Relaxed structures from a DFT study of interstitial Mo in HfSiO4 (I41/amd)

They can include metastable forms and reference structures, such as a clean host or a free molecule. Learned potentials proposed many of the starting structures, and made any amorphous part.

A periodic cell (Hf42MoO168Si42, charge +6), relaxed in r2SCAN:
253
Lattice="-13.1625 0 5.9708 -6.5812 -13.1625 0 3.2906 3.2906 14.927" pbc="T T T"
O -4.545 -8.157 0.38
Si -3.292 -4.954 0.719
O -6.41 -10.233 1.063
O -6.61 -12.85 1.266
O -9.455 -12.767 1.789
O -3.295 -6.143 1.835
O -3.304 -3.75 1.816
Si -5.325 -10.214 2.22
Si -6.57 -4.914 2.233
Hf -3.438 -1.781 2.164
O -1.317 -1.609 2.534
O -7.798 -8.211 2.597
O -5.39 -1.591 2.657
Mo -1.019 0.176 2.689
O -5.375 -8.615 2.753
O -11.977 -11.576 3.31
O -7.786 -4.922 3.308
O -5.347 -4.91 3.303
O -7.967 -11.37 3.36
O -5.348 -11.313 3.377
Hf -9.858 -4.92 3.734
Si -6.625 -1.626 3.727
Si -6.7 -8.224 3.766
Hf -3.3 -4.923 3.769
Hf -10.048 -11.368 3.87
O -9.861 -6.988 4.134
O -3.317 -7.037 4.117
O -9.888 -2.858 4.138
O -3.311 -2.817 4.113
O -3.117 -0.364 4.097
O -9.889 -9.386 4.179
O -0.075 -0.238 4.362
O -13.156 -9.476 4.818
O -13.178 -7.054 4.825
O -6.529 -6.987 4.754
O -6.584 -2.845 4.796
O -6.617 -0.413 4.807
O -6.719 -9.423 4.855
Hf -13.152 -5.013 5.218
Hf -6.587 -4.906 5.206
Si -9.871 -1.639 5.199
Si -3.265 -1.598 5.193
Hf -13.224 -11.527 5.257
Hf -6.571 -11.39 5.332
Si -9.866 -8.159 5.253
O -17.733 -11.663 5.606
O -11.095 -4.951 5.647
O -8.656 -4.948 5.626
O -4.51 -4.923 5.616
O -2.09 -4.931 5.627
O -15.276 -11.462 5.683
O -11.113 -11.496 5.677
O -8.664 -11.491 5.678
O -4.5 -1.574 6.248
O -15.267 -8.271 6.33
O -4.526 -8.29 6.26
O -11.083 -8.205 6.317
O -8.643 -8.181 6.316
O -11.084 -1.641 6.3
O -8.654 -1.63 6.282
O -2.083 -1.603 6.32
Hf -13.131 -1.842 6.582
Si -16.523 -11.626 6.663
Hf -13.126 -8.252 6.708
Si -9.869 -4.957 6.711
Si -3.306 -4.932 6.712
Hf -6.559 -1.646 6.691
Si -9.878 -11.51 6.763
Hf -6.58 -8.184 6.764
Hf -0.15 -1.765 6.884
O -13.166 -10.306 7.137
O -6.548 -10.333 7.148
O -13.165 -6.189 7.143
O -6.581 -6.141 7.102
O -13.18 -3.769 7.129
O -6.584 -3.712 7.106
O -6.605 0.429 7.13
O -0.008 0.385 7.055
O -16.873 -10.299 7.693
O -9.879 -10.292 7.823
O -9.88 -6.159 7.809
O -3.314 -6.159 7.77
O -9.862 -3.73 7.773
O -3.297 -3.703 7.776
O -9.887 0.446 7.834
O -3.303 0.424 7.81
Hf -9.774 -1.696 8.143
Si -13.153 -11.522 8.214
Hf -9.861 -8.226 8.236
Hf -3.288 -8.236 8.183
Hf -16.314 -8.103 8.205
Si -13.174 -4.979 8.226
Si -6.591 -4.927 8.191
Hf -3.336 -1.638 8.235
Si 0.006 1.576 8.206
O -11.932 -8.251 8.624
O -14.35 -8.247 8.62
O -7.784 -8.235 8.618
O -5.365 -8.226 8.604
O -7.763 -1.662 8.577
O -5.363 -1.643 8.612
O -11.853 -1.735 8.695
O -1.21 -1.684 8.67
O -14.399 -11.465 9.264
O -11.954 -11.544 9.304
O -14.402 -4.972 9.286
O -7.806 -4.951 9.275
O -11.964 -4.905 9.306
O -5.38 -4.926 9.267
O -1.215 1.589 9.269
O 1.218 1.58 9.278
Si -13.127 -8.254 9.712
Si -6.571 -8.24 9.701
Hf -9.866 -4.976 9.697
Hf -3.314 -4.936 9.672
Si -6.579 -1.65 9.693
Si 0.055 -1.673 9.718
Hf -3.286 1.647 9.715
Hf -16.35 -11.588 9.821
O -16.392 -9.472 10.064
O -9.855 -9.448 10.133
O -9.869 -7.021 10.131
O -3.309 -7.008 10.082
O -9.774 -2.893 10.07
O -3.313 -2.858 10.102
O -9.701 -0.453 10.062
O -3.293 -0.431 10.109
Si -12.418 -1.717 10.181
O -13.157 -9.466 10.787
O -6.575 -9.461 10.771
O -13.161 -7.027 10.771
O -6.584 -7.027 10.781
O -6.622 -2.854 10.785
O -13.354 -2.833 10.819
O 0.052 -0.454 10.775
O -6.633 -0.437 10.777
Si -3.313 -8.222 11.148
Si -9.802 -1.671 11.112
Si -16.452 -8.265 11.175
Si -9.867 -8.236 11.216
Hf -13.185 -4.989 11.197
Hf -6.612 -4.95 11.17
Si -3.294 -1.647 11.186
Hf -6.543 1.635 11.215
Hf -0.004 1.628 11.18
O -17.658 -11.591 11.621
O -15.236 -11.57 11.637
O -11.116 -4.9 11.606
O -8.683 -4.934 11.609
O -4.545 -4.92 11.567
O -2.095 -4.907 11.579
O -11.422 -1.548 11.562
O -4.501 1.641 11.611
O 2.067 1.645 11.603
O -2.069 1.652 11.598
O -15.245 -8.247 12.256
O -11.088 -8.232 12.287
O -8.655 -8.23 12.306
O -4.513 -8.23 12.253
O -2.077 -1.651 12.265
O -4.519 -1.628 12.262
O -8.832 -1.669 12.37
Si -3.325 -4.902 12.62
Hf -13.161 -8.257 12.69
Hf -6.597 -8.238 12.665
Si -9.9 -4.922 12.692
Hf -6.565 -1.661 12.676
Hf 0.003 -1.666 12.681
Si -9.871 1.588 12.732
Si -3.279 1.661 12.681
O -13.172 -10.329 13.095
O -6.565 -10.301 13.097
O -13.179 -6.181 13.082
O -6.631 -6.171 13.096
O -13.174 -3.764 13.13
O -6.622 -3.722 13.088
O -6.591 0.401 13.096
O -0.038 0.411 13.074
O -3.322 -6.114 13.705
O -3.348 -3.693 13.724
O -16.461 -10.34 13.773
O -9.874 -10.297 13.773
O -9.881 -6.139 13.776
O -9.946 -3.688 13.766
O -9.916 0.356 13.782
O -3.286 0.444 13.76
Hf -3.293 -8.176 14.064
Si -0.005 1.627 14.145
Hf -9.876 -8.224 14.19
Si -13.179 -5.003 14.197
Si -6.654 -4.945 14.154
Hf -3.278 -1.597 14.154
Si -6.605 1.619 14.175
Hf -9.771 -1.67 14.34
O -11.931 -1.672 14.525
O -14.386 -8.241 14.576
O -11.95 -8.232 14.589
O -5.29 -8.141 14.608
O -7.752 -1.657 14.607
O -5.334 -1.656 14.585
O -1.218 -1.657 14.584
O -7.755 -8.311 14.658
O -5.426 -4.96 15.231
O 1.223 1.552 15.205
O -14.399 -4.965 15.258
O -11.966 -4.982 15.271
O -7.84 -4.928 15.266
O -7.82 1.612 15.252
O -5.388 1.631 15.25
O -1.217 1.658 15.256
Hf -3.406 -4.832 15.511
Hf -3.348 1.658 15.648
Si -13.174 -8.236 15.659
Si -6.506 -8.175 15.667
Hf -9.913 -4.967 15.683
Si -6.529 -1.645 15.681
Hf -9.882 1.646 15.686
O -9.909 -9.452 16.089
O -16.47 -9.448 16.061
O -9.879 -7.023 16.094
O -9.858 -2.88 16.125
O -3.255 -2.87 16.105
O -9.847 -0.451 16.133
O -3.276 -0.418 16.071
O -13.178 -9.45 16.742
O -6.556 -2.868 16.747
O -13.18 -7.027 16.755
O -6.637 -7.036 16.806
O -13.111 -2.889 16.753
O -6.568 -0.433 16.756
Si -9.922 -8.241 17.165
Hf -13.186 -4.956 17.172
Hf -6.635 -4.901 17.158
Si -9.859 -1.666 17.215
Hf -6.598 1.639 17.151
O -11.111 -4.975 17.591
O -8.671 -4.955 17.591
O -4.529 1.644 17.562
O -8.662 1.673 17.575
O -15.266 -8.213 18.214
O -11.116 -8.221 18.267
O -11.079 -1.675 18.277
O -8.641 -1.685 18.275
Hf -13.187 -8.233 18.607
Si -9.879 1.66 18.641
Si -9.894 -4.972 18.662
O -13.243 -6.178 19.108
O -13.177 -3.738 19.083
O -6.574 2.873 19.061
O -9.845 0.404 19.701
O -9.891 2.85 19.763
Si -13.211 -4.944 20.169
O -11.937 -1.667 20.57

A periodic cell (Hf16MoO64Si16, charge +6), relaxed in HSE06:
97
Lattice="6.5812 -6.5812 5.9708 6.5812 6.5812 5.9708 -6.5812 -6.5812 5.9708" pbc="T T T"
O -1.299 -1.606 2.541
O 1.292 -1.758 2.717
Hf 3.377 1.561 3.837
O 3.38 -2.904 4.124
O 3.472 -0.472 4.091
Si 0.719 -1.72 4.191
O -0.087 -0.248 4.345
O -0.199 -2.829 4.863
Si 3.322 -1.674 5.137
Hf 0.01 -4.955 5.241
O -4.526 -5.092 5.607
O 1.719 -1.543 5.575
O 2.093 1.542 5.642
O 2.132 -4.998 5.701
O -2.081 -4.87 5.681
O 4.583 -4.88 5.658
O 4.513 1.56 5.681
O 4.295 -1.71 6.396
Hf 6.48 -1.595 6.566
Hf 6.632 4.724 6.619
Si -3.323 -5.035 6.668
Si 3.376 -4.899 6.728
Si 3.285 1.531 6.743
Hf -0.131 -1.755 6.851
O 6.763 -3.673 7.028
O -0.031 -6.168 7.104
O 6.551 2.776 7.135
O 6.558 -6.274 7.233
O 0.049 -3.756 7.171
O 6.635 0.368 7.183
O -3.706 -3.708 7.674
O 3.716 -6.195 7.778
O -3.272 -6.115 7.844
O 3.247 0.328 7.808
O 3.291 2.757 7.805
O 3.195 -3.755 7.86
Hf 3.186 -8.413 8.143
Hf -3.203 -8.256 8.172
Si -0.013 -4.994 8.212
Si 7.852 -3.667 8.177
Si 6.588 1.596 8.257
Hf 3.357 -1.669 8.366
O 1.235 -1.659 8.549
O -1.172 -8.266 8.556
O 1.225 -8.151 8.623
Mo 5.57 -6.404 8.646
O 5.421 -1.651 8.59
O 7.808 -2.054 8.691
O -1.191 -1.693 8.674
O 1.185 -5.096 9.299
O -1.224 -4.88 9.278
O 5.203 -4.801 9.322
O 7.817 -4.756 9.332
O 5.366 1.581 9.314
O 7.797 1.694 9.338
Si -0.013 -8.232 9.658
Si 0.078 -1.665 9.71
Si 6.528 -1.663 9.743
Hf 3.298 1.625 9.71
Hf 9.892 1.629 9.723
Hf 3.127 -4.862 9.844
O 9.908 -2.907 10.049
O 3.214 -9.433 10.116
O 3.464 -6.989 10.087
O 9.861 -0.477 10.109
O 3.348 -0.442 10.143
O 3.276 -2.838 10.186
O -0.04 -9.438 10.725
O 0.121 -2.921 10.741
O 6.68 -0.434 10.739
O -0.128 -7.033 10.757
O 6.481 -2.851 10.823
O 0.046 -0.485 10.808
Hf 0.023 -11.516 11.091
Si 3.27 -8.205 11.182
Hf -0.017 -4.983 11.214
Si 9.903 -1.721 11.162
Si 3.304 -1.615 11.248
Hf 6.598 -4.833 11.287
O 4.5 -4.944 11.648
O 2.056 -4.942 11.658
O 11.125 -1.776 12.21
O 4.455 -8.243 12.329
O 2.035 -8.116 12.252
O 8.686 -1.718 12.255
O 2.099 -1.625 12.317
O 4.531 -1.611 12.279
Si 3.295 -4.925 12.721
Hf 6.592 -1.641 12.693
O 6.569 -6.21 13.022
O 6.637 -3.76 13.115
O 3.257 -6.137 13.802
O 3.306 -3.726 13.782
Hf 3.378 -8.102 14.2
Si 6.591 -5.015 14.15
O 5.382 -5.029 15.229
O 7.797 -4.991 15.232

A periodic cell (Hf16MoO64Si16, charge +5, net moment 1 μB), relaxed in HSE06:
97
Lattice="6.5812 -6.5812 5.9708 6.5812 6.5812 5.9708 -6.5812 -6.5812 5.9708" pbc="T T T"
O 1.221 -1.834 2.583
O -1.211 -1.792 2.651
Si 0.094 -1.83 3.7
Hf 3.349 1.535 3.85
O 3.243 -0.495 4.141
O 3.257 -2.899 4.157
O -0.119 -0.284 4.288
O 0.047 -2.83 4.912
Hf 0.019 -4.974 5.245
Si 3.242 -1.698 5.225
O -4.528 -5.108 5.601
O 4.557 -4.866 5.647
O 2.107 -5.023 5.68
O -2.081 -4.873 5.68
O 2.07 1.575 5.652
O 4.498 1.555 5.667
O 4.46 -1.704 6.29
O 2.031 -1.621 6.292
Hf 6.5 -1.611 6.561
Hf 6.641 4.718 6.602
Si -3.325 -5.043 6.665
Si 3.338 -4.885 6.705
Si 3.272 1.563 6.732
Hf 0.029 -1.737 6.829
O 6.785 -3.691 7.018
O -0.028 -6.181 7.103
O 6.541 2.75 7.109
O 6.462 -6.28 7.189
O 0.019 -3.768 7.175
O 6.622 0.352 7.174
O -3.698 -3.709 7.664
O 3.61 -6.173 7.761
O -3.283 -6.124 7.846
O 3.199 -3.749 7.835
O 3.304 0.384 7.815
O 3.273 2.784 7.796
Hf 3.181 -8.399 8.147
Hf -3.268 -8.258 8.201
Si -0.027 -5.002 8.211
Si 7.862 -3.662 8.178
Hf 3.294 -1.649 8.217
Si 6.583 1.577 8.24
O -1.218 -8.254 8.587
O 1.206 -8.181 8.598
Mo 5.447 -6.328 8.585
O -1.181 -1.686 8.639
O 5.394 -1.67 8.566
O 1.225 -1.65 8.642
O 7.801 -2.049 8.677
O 1.179 -5.072 9.294
O -1.241 -4.937 9.279
O 7.834 -4.739 9.337
O 7.794 1.648 9.314
O 5.376 1.653 9.318
O 5.222 -4.728 9.399
Si -0.021 -8.247 9.651
Si 0.03 -1.669 9.723
Si 6.494 -1.673 9.72
Hf 3.291 1.619 9.696
Hf 9.876 1.641 9.719
Hf 3.131 -4.8 9.839
O 3.514 -6.985 10.039
O 3.23 -9.423 10.111
O 9.933 -2.909 10.056
O 3.26 -2.81 10.143
O 9.88 -0.48 10.099
O 3.363 -0.422 10.105
O 0 -9.458 10.708
O -0.074 -7.04 10.741
O 0.054 -2.933 10.744
O 6.64 -0.438 10.718
O 6.487 -2.845 10.821
O -0.011 -0.487 10.815
Hf 0.011 -11.524 11.091
Si 3.325 -8.191 11.173
Hf -0.028 -5.002 11.202
Hf 6.564 -4.853 11.237
Si 9.899 -1.715 11.164
Si 3.308 -1.593 11.206
O 2.043 -4.931 11.654
O 4.476 -4.93 11.657
O 2.096 -8.098 12.242
O 8.67 -1.709 12.243
O 4.535 -8.238 12.277
O 11.096 -1.744 12.267
O 2.091 -1.608 12.266
O 4.509 -1.612 12.277
Si 3.276 -4.919 12.724
Hf 6.565 -1.659 12.681
O 6.56 -6.197 13.005
O 6.601 -3.755 13.102
O 3.257 -6.135 13.796
O 3.287 -3.722 13.79
Si 6.576 -5.008 14.135
Hf 3.419 -8.105 14.165
O 5.372 -5.017 15.224
O 7.786 -5.001 15.218

A periodic cell (Hf16MoO64Si16, charge +4, net moment 2 μB), relaxed in HSE06:
97
Lattice="6.5812 -6.5812 5.9708 6.5812 6.5812 5.9708 -6.5812 -6.5812 5.9708" pbc="T T T"
O -1.224 -1.738 2.62
O 1.227 -1.43 2.6
Si -0.023 -1.603 3.716
Hf 3.381 1.657 3.743
O 3.315 -2.881 4.182
O 3.328 -0.443 4.201
O 0.023 -2.836 4.757
O -0.011 -0.386 4.776
Hf -0.012 -4.95 5.198
Si 3.289 -1.65 5.264
O -2.1 -5.08 5.561
O 2.038 -4.936 5.634
O 4.439 -4.949 5.608
O 2.062 1.675 5.558
O 4.49 1.715 5.631
O -4.616 -5.053 5.878
Si -3.241 -4.158 6.174
O 2.067 -1.682 6.31
O 4.499 -1.67 6.324
Hf 6.416 4.782 6.621
Si 3.242 -4.925 6.704
Hf 0.009 -1.644 6.727
Hf 6.556 -1.605 6.735
Si 3.249 1.68 6.674
O 0.001 -6.173 7.129
O -0.066 -3.734 7.09
O 6.412 -3.698 7.075
O 6.536 0.44 7.107
O 6.642 2.842 7.112
O 6.34 -6.149 7.184
Mo -4.814 -6.371 7.363
O -3.209 -3.639 7.668
O 3.261 0.426 7.719
O 3.304 -6.144 7.767
O 3.283 -3.748 7.81
O 3.255 2.857 7.826
O -3.093 -6.314 7.942
Hf 3.282 -8.167 8.077
Si -0.015 -4.94 8.175
Si 6.389 -4.811 8.204
Hf 3.279 -1.698 8.186
Si 6.582 1.629 8.189
Hf -3.052 -8.41 8.356
O -1.095 -8.288 8.642
O 1.307 -8.274 8.633
O 5.343 -1.662 8.639
O 7.767 -1.672 8.616
O -1.219 -1.621 8.63
O 1.21 -1.645 8.627
O 7.874 -5.026 8.898
O 5.351 1.664 9.23
O -1.203 -4.927 9.286
O 1.201 -4.942 9.256
O 7.767 1.623 9.285
O 5.348 -4.869 9.385
Hf 3.33 1.48 9.536
Si 0.117 -8.234 9.717
Hf 3.239 -4.952 9.715
Si 6.566 -1.667 9.7
Si -0.005 -1.624 9.691
Hf 9.812 1.61 9.707
O 3.312 -7.165 10.02
O 3.243 -2.902 10.146
O 9.828 -2.873 10.052
O 3.313 -0.481 10.073
O 9.838 -0.438 10.111
O 3.2 -9.728 10.774
O 0.09 -9.434 10.793
O 0.017 -7.012 10.761
O -0.019 -2.862 10.758
O 6.609 -2.896 10.765
O 6.553 -0.456 10.778
O -0.029 -0.428 10.805
Hf -0.153 -11.459 11.113
Si 9.806 -1.676 11.13
Hf -0.003 -4.968 11.162
Si 3.331 -1.672 11.179
Si 3.275 -8.137 11.28
Hf 6.519 -4.936 11.298
O 2.062 -5.004 11.585
O 4.465 -4.984 11.64
O 11.021 -1.694 12.207
O 8.639 -1.649 12.238
O 2.049 -1.493 12.21
O 2.061 -8.062 12.327
O 4.518 -8.104 12.292
O 4.497 -1.737 12.293
Si 3.245 -4.965 12.691
Hf 6.592 -1.646 12.657
O 6.604 -6.141 13.123
O 6.592 -3.728 13.115
O 3.266 -6.125 13.808
O 3.202 -3.74 13.752
Hf 3.284 -8.161 14.2
Si 6.597 -4.932 14.199
O 5.347 -4.893 15.242
O 7.791 -4.947 15.308

A periodic cell (Hf16MoO64Si16, charge +3, net moment 3 μB), relaxed in HSE06:
97
Lattice="6.5812 -6.5812 5.9708 6.5812 6.5812 5.9708 -6.5812 -6.5812 5.9708" pbc="T T T"
Mo 1.637 0.112 1.488
O -1.219 -1.741 2.635
O 1.218 -1.558 2.651
Si -0.036 -1.64 3.739
Hf 3.383 1.674 3.767
O 3.305 -0.454 4.094
O 3.32 -2.88 4.165
O 0.044 -2.857 4.787
O -0.039 -0.404 4.78
Hf 0.031 -4.943 5.192
Si 3.286 -1.634 5.225
O -2.058 -4.827 5.511
O 2.064 -4.957 5.644
O 4.457 -4.954 5.613
O 2.066 1.619 5.555
O 4.495 1.647 5.631
O -4.549 -5.049 5.967
O 2.068 -1.64 6.286
O 4.497 -1.621 6.293
Hf 6.371 4.751 6.628
Si 3.267 -4.946 6.727
Si -3.085 -4.811 6.702
Hf -0.005 -1.657 6.723
Hf 6.573 -1.633 6.716
Si 3.251 1.632 6.677
O -0.036 -6.154 7.114
O -0.016 -3.733 7.122
O 6.413 -3.704 7.082
O 6.592 0.41 7.111
O 6.613 2.809 7.107
O 6.245 -6.142 7.199
O -2.97 -6.142 7.719
O 3.311 -6.154 7.805
O -3.139 -3.704 7.836
O 3.291 -3.733 7.796
O 3.256 0.431 7.765
O 3.245 2.844 7.757
Hf 3.26 -8.228 8.22
Si 0.007 -4.946 8.192
Si 6.36 -4.811 8.217
Hf 3.279 -1.657 8.196
Si 6.597 1.601 8.192
Hf -3.096 -8.412 8.291
O -1.143 -8.28 8.637
O 1.235 -8.211 8.616
O 5.348 -1.666 8.634
O 7.774 -1.683 8.61
O -1.223 -1.621 8.626
O 1.207 -1.64 8.632
O 7.823 -5.048 8.952
O 5.372 1.63 9.228
O -1.183 -4.954 9.305
O 1.21 -4.957 9.274
O 7.791 1.624 9.282
O 5.333 -4.826 9.408
Hf 3.332 1.64 9.596
Si 0.066 -8.243 9.715
Hf 3.244 -4.944 9.727
Si 6.57 -1.669 9.699
Si -0.011 -1.634 9.694
Hf 9.845 1.595 9.718
O 3.231 -9.474 10.118
O 3.302 -7.035 10.116
O 3.23 -2.857 10.132
O 9.814 -2.876 10.115
O 9.839 -0.452 10.114
O 3.313 -0.404 10.139
O 0.042 -9.457 10.774
O 0.016 -7.033 10.775
O -0.045 -2.88 10.754
O 6.625 -2.893 10.772
O -0.03 -0.454 10.825
O 6.554 -0.454 10.773
Hf -0.108 -11.488 11.151
Si 3.286 -8.251 11.191
Hf 0.011 -4.986 11.171
Si 9.789 -1.662 11.174
Si 3.311 -1.64 11.18
Hf 6.524 -4.941 11.294
O 2.065 -4.958 11.607
O 4.484 -4.951 11.662
O 2.081 -8.264 12.279
O 4.508 -8.247 12.255
O 4.494 -1.741 12.284
O 10.999 -1.698 12.252
O 2.056 -1.558 12.268
O 8.62 -1.629 12.274
Si 3.259 -4.981 12.697
Hf 6.595 -1.647 12.67
O 6.6 -6.15 13.125
O 6.61 -3.737 13.132
O 3.264 -6.171 13.779
O 3.243 -3.772 13.782
Hf 3.283 -8.214 14.173
Si 6.605 -4.949 14.212
O 7.79 -4.962 15.334
O 5.361 -4.934 15.259

A periodic cell (Hf16MoO64Si16, charge +2, net moment 2 μB), relaxed in HSE06:
97
Lattice="6.5812 -6.5812 5.9708 6.5812 6.5812 5.9708 -6.5812 -6.5812 5.9708" pbc="T T T"
Mo 1.638 0.109 1.488
O -1.224 -1.735 2.654
O 1.232 -1.612 2.679
Si -0.026 -1.654 3.742
Hf 3.37 1.664 3.755
O 3.3 -0.441 4.112
O 3.32 -2.873 4.162
O 0.028 -2.864 4.804
O -0.031 -0.413 4.784
Hf 0.025 -4.947 5.195
Si 3.285 -1.637 5.223
O -2.056 -4.833 5.527
O 2.062 -4.953 5.641
O 4.457 -4.939 5.605
O 2.064 1.624 5.565
O 4.492 1.645 5.631
O -4.533 -5.054 5.929
O 2.068 -1.642 6.29
O 4.497 -1.623 6.295
Si 3.269 -4.946 6.72
Si -3.095 -4.847 6.719
Hf -0.008 -1.658 6.721
Hf 6.573 -1.633 6.712
Si 3.253 1.634 6.682
Hf 6.436 4.82 6.661
O -0.024 -6.153 7.118
O -0.017 -3.732 7.13
O 6.439 -3.71 7.085
O 6.592 0.412 7.115
O 6.599 2.819 7.107
O 6.184 -6.158 7.189
O -2.91 -6.158 7.73
O 3.299 -6.153 7.8
O -3.164 -3.71 7.834
O 3.292 -3.732 7.789
O 3.257 0.429 7.769
O 3.245 2.842 7.766
Hf 3.27 -8.232 8.213
Si 0.006 -4.946 8.199
Si 6.37 -4.847 8.199
Hf 3.282 -1.658 8.197
Si 6.59 1.614 8.19
Hf -3.161 -8.343 8.259
O -1.156 -8.277 8.629
O 1.236 -8.215 8.619
O 5.351 -1.665 8.63
O 7.777 -1.678 8.611
O -1.222 -1.623 8.624
O 1.207 -1.643 8.629
O 7.809 -5.054 8.989
O 5.365 1.63 9.233
O 1.213 -4.953 9.277
O -1.182 -4.939 9.314
O 7.787 1.631 9.282
O 5.332 -4.832 9.392
Hf 3.323 1.636 9.62
Si 0.048 -8.24 9.707
Hf 3.249 -4.948 9.724
Si 6.571 -1.67 9.698
Si -0.011 -1.637 9.697
Hf 9.848 1.617 9.707
O 3.234 -9.476 10.122
O 3.3 -7.034 10.117
O 3.247 -2.864 10.114
O 9.821 -2.873 10.115
O 3.306 -0.413 10.134
O 9.846 -0.447 10.115
O 0.034 -9.455 10.774
O 0.01 -7.028 10.774
O -0.046 -2.873 10.757
O 6.623 -2.894 10.768
O 6.556 -0.454 10.773
O -0.026 -0.441 10.807
Hf -0.095 -11.497 11.163
Si 3.285 -8.251 11.191
Hf 0.008 -4.966 11.182
Si 3.3 -1.654 11.177
Si 9.808 -1.659 11.182
Hf 6.532 -4.946 11.271
O 2.069 -4.95 11.608
O 4.491 -4.951 11.657
O 2.043 -1.612 12.239
O 2.078 -8.259 12.278
O 4.505 -8.246 12.259
O 4.498 -1.735 12.264
O 11.012 -1.696 12.261
O 8.621 -1.633 12.271
Si 3.266 -4.967 12.699
Hf 6.585 -1.65 12.679
O 6.599 -6.153 13.121
O 6.611 -3.739 13.123
O 3.264 -6.169 13.775
O 3.256 -3.762 13.783
Hf 3.283 -8.214 14.176
Si 6.603 -4.947 14.207
O 7.791 -4.957 15.324
O 5.364 -4.936 15.258

A periodic cell (Hf16MoO64Si16, charge +1, net moment 1 μB), relaxed in HSE06:
97
Lattice="6.5812 -6.5812 5.9708 6.5812 6.5812 5.9708 -6.5812 -6.5812 5.9708" pbc="T T T"
Mo 1.636 0.141 1.488
O -1.235 -1.727 2.658
O 1.217 -1.622 2.672
Si -0.03 -1.652 3.734
Hf 3.338 1.634 3.713
O 3.319 -0.445 4.137
O 3.305 -2.873 4.166
O 0.025 -2.862 4.802
O -0.033 -0.419 4.787
Hf 0.029 -4.948 5.19
Si 3.289 -1.648 5.231
O -2.042 -4.84 5.524
O 2.063 -4.952 5.64
O 4.455 -4.918 5.602
O 2.061 1.615 5.576
O 4.487 1.638 5.624
O -4.507 -5.007 5.853
O 2.069 -1.644 6.295
O 4.498 -1.64 6.307
Si -3.098 -4.876 6.709
Si 3.273 -4.945 6.718
Hf -0.009 -1.658 6.713
Hf 6.575 -1.643 6.713
Si 3.257 1.629 6.681
Hf 6.471 4.87 6.657
O -0.008 -6.154 7.121
O -0.012 -3.732 7.127
O 6.459 -3.716 7.107
O 6.587 0.412 7.117
O 6.598 2.828 7.103
O 6.114 -6.148 7.187
O -2.84 -6.148 7.732
O 3.283 -6.154 7.797
O -3.184 -3.716 7.812
O 3.287 -3.732 7.792
O 3.264 0.424 7.771
O 3.246 2.837 7.767
Hf 3.275 -8.235 8.201
Si 0.002 -4.945 8.201
Si 6.373 -4.876 8.21
Hf 3.283 -1.658 8.205
Si 6.589 1.625 8.184
Hf -3.195 -8.293 8.263
O -1.159 -8.279 8.632
O 1.235 -8.227 8.625
O 5.353 -1.665 8.635
O 7.778 -1.673 8.613
O -1.223 -1.64 8.612
O 1.205 -1.645 8.624
O 7.782 -5.007 9.065
O 5.364 1.634 9.23
O 1.212 -4.952 9.278
O -1.181 -4.919 9.317
O 7.787 1.631 9.278
O 5.317 -4.839 9.395
Hf 3.313 1.638 9.637
Si 0.041 -8.251 9.712
Hf 3.246 -4.948 9.729
Si 6.573 -1.668 9.701
Si -0.015 -1.648 9.688
Hf 9.86 1.625 9.704
O 3.24 -9.47 10.117
O 3.295 -7.031 10.118
O 3.25 -2.862 10.116
O 9.825 -2.881 10.104
O 9.847 -0.452 10.113
O 3.308 -0.419 10.131
O 0.031 -9.463 10.785
O 0.009 -7.033 10.776
O -0.031 -2.873 10.753
O 6.616 -2.888 10.773
O -0.044 -0.445 10.782
O 6.561 -0.45 10.772
Hf -0.063 -11.528 11.206
Si 3.282 -8.249 11.188
Hf -0.003 -4.957 11.184
Si 3.305 -1.652 11.184
Si 9.815 -1.67 11.178
Hf 6.543 -4.944 11.254
O 2.069 -4.95 11.611
O 4.492 -4.947 11.659
O 2.058 -1.622 12.246
O 2.078 -8.254 12.276
O 4.503 -8.246 12.254
O 4.509 -1.727 12.26
O 11.014 -1.698 12.258
O 8.621 -1.645 12.264
Si 3.267 -4.956 12.705
Hf 6.58 -1.654 12.69
O 6.593 -6.157 13.119
O 6.611 -3.744 13.123
O 3.268 -6.169 13.772
O 3.257 -3.753 13.787
Hf 3.282 -8.224 14.175
Si 6.599 -4.952 14.209
O 7.795 -4.966 15.313
O 5.369 -4.944 15.265
